Crystal record: YPtGe2 (Cmcm)

This crystal was derived from YPtSi2 (Cmcm) by replacing Si by Ge.

Method
The geometry is from r2SCAN (VASP, 500 eV cutoff) under symmetry constraints. Single-point runs followed with vdW-DF-cx (VASP). Values from PBEsol (GPAW) and the machine-learned potential PET-OMAD-S follow a separate relaxation.

Computing times, on virtual CPUs of a shared Intel Xeon server
Method | k-points | One run
r2SCAN (VASP) | 8×8×8 | not given
PBEsol (GPAW) | 8×8×8 | 2.6 min on 6 CPUs
vdW-DF-cx (VASP) | 8×8×8 | not given
r2SCAN+rVV10 (VASP) | 8×8×8 | not given
OFR2 (VASP) | 8×8×8 | not given
PET-OMAD-S | n/a | under 1 s on 1 CPU
One run is the wall time to compute the 8-atom cell from scratch, at fixed geometry with those k-points, plus any analysis of its bands, orbitals and charges, which differs between methods.

The density of states is a broadened average over interpolated bands, and can be 20% or more from the value at the Fermi level itself. The k-mesh alone can make changes of about 3% in the density of states, so its trend here is hardly resolved.

Structure
data_YPtGe2
_symmetry_space_group_name_H-M 'Cmcm'
_symmetry_Int_Tables_number 63
_cell_length_a 4.086
_cell_length_b 17.571
_cell_length_c 4.357
_cell_angle_alpha 90
_cell_angle_beta 90
_cell_angle_gamma 90
loop_
_atom_site_label
_atom_site_fract_x
_atom_site_fract_y
_atom_site_fract_z
Ge1 0 0.5337 0.25
Ge2 0 0.2545 0.25
Y1 0 0.1036 0.75
Pt1 0 0.6714 0.25

Stability
At 0 K, PET-OMAD-S finds a vibration that is very soft or unstable.

Properties
Method | Formation energy (eV/atom) | Volume per atom (Å³) | Density of states within 0.4 eV of E_F (states/eV per atom)
r2SCAN | −0.890 | 19.55 | 0.30
PBEsol | −0.865 | 19.19 | 0.34
PET-OMAD-S | −0.867 | 19.15 | n/a
vdW-DF-cx | n/a | n/a | 0.34

It has no band gap in r2SCAN, and the states at the Fermi level are mainly Pt d, Y d and Ge p.